Relaxed structures: LiCdI3

In LiCdI3, every I atom was replaced by Cl or Br. Each began in the structure of LiCdI3, and the atoms and the lattice relaxed within its symmetry.

LiCdI3 (C2/m), relaxed in r2SCAN+D3(BJ) (VASP):
{"group": "C2/m", "cell": {"a": 14.486, "b": 4.3, "c": 11.854, "beta": 93.96}, "sites": [["Cd", "4i", 0.0709, 0.5, 0.7945], ["I", "4i", 0.1208, 0.5, 0.2448], ["I", "4i", 0.1355, 0, 0.9287], ["I", "4i", 0.1463, 0.5, 0.5801], ["Li", "4i", 0.157, 0, 0.4001]]}

LiCdI3 (C2/m), relaxed in optB88-vdW (SIESTA):
{"group": "C2/m", "cell": {"a": 14.545, "b": 4.357, "c": 11.917, "beta": 93.97}, "sites": [["Cd", "4i", 0.0684, 0.5, 0.7959], ["I", "4i", 0.1262, 0.5, 0.2385], ["I", "4i", 0.1353, 0, 0.9324], ["I", "4i", 0.1427, 0.5, 0.5772], ["Li", "4i", 0.1568, 0, 0.397]]}

LiCdCl3 (C2/m), relaxed in rev-vdW-DF2 (VASP):
{"group": "C2/m", "cell": {"a": 12.686, "b": 3.798, "c": 10.314, "beta": 92.49}, "sites": [["Cd", "4i", 0.0728, 0.5, 0.8029], ["Cl", "4i", 0.1191, 0.5, 0.2547], ["Cl", "4i", 0.1364, 0, 0.9395], ["Cl", "4i", 0.1497, 0.5, 0.5809], ["Li", "4i", 0.1595, 0, 0.4008]]}

LiCdCl3 (C2/m), relaxed in optB88-vdW (SIESTA):
{"group": "C2/m", "cell": {"a": 12.625, "b": 3.824, "c": 10.378, "beta": 92.05}, "sites": [["Cd", "4i", 0.0719, 0.5, 0.8058], ["Cl", "4i", 0.1224, 0.5, 0.2522], ["Cl", "4i", 0.1369, 0, 0.9427], ["Cl", "4i", 0.1473, 0.5, 0.5799], ["Li", "4i", 0.1562, 0, 0.4035]]}

LiCdBr3 (C2/m), relaxed in rev-vdW-DF2 (VASP):
{"group": "C2/m", "cell": {"a": 13.422, "b": 4.006, "c": 10.929, "beta": 93.07}, "sites": [["Br", "4i", 0.1225, 0.5, 0.2472], ["Br", "4i", 0.1366, 0, 0.9351], ["Br", "4i", 0.1466, 0.5, 0.5784], ["Cd", "4i", 0.0707, 0.5, 0.7989], ["Li", "4i", 0.1594, 0, 0.3986]]}

LiCdBr3 (C2/m), relaxed in optB88-vdW (SIESTA):
{"group": "C2/m", "cell": {"a": 13.428, "b": 4.031, "c": 10.997, "beta": 92.67}, "sites": [["Br", "4i", 0.1253, 0.5, 0.2443], ["Br", "4i", 0.1367, 0, 0.9376], ["Br", "4i", 0.1449, 0.5, 0.5781], ["Cd", "4i", 0.0693, 0.5, 0.8011], ["Li", "4i", 0.1567, 0, 0.3991]]}
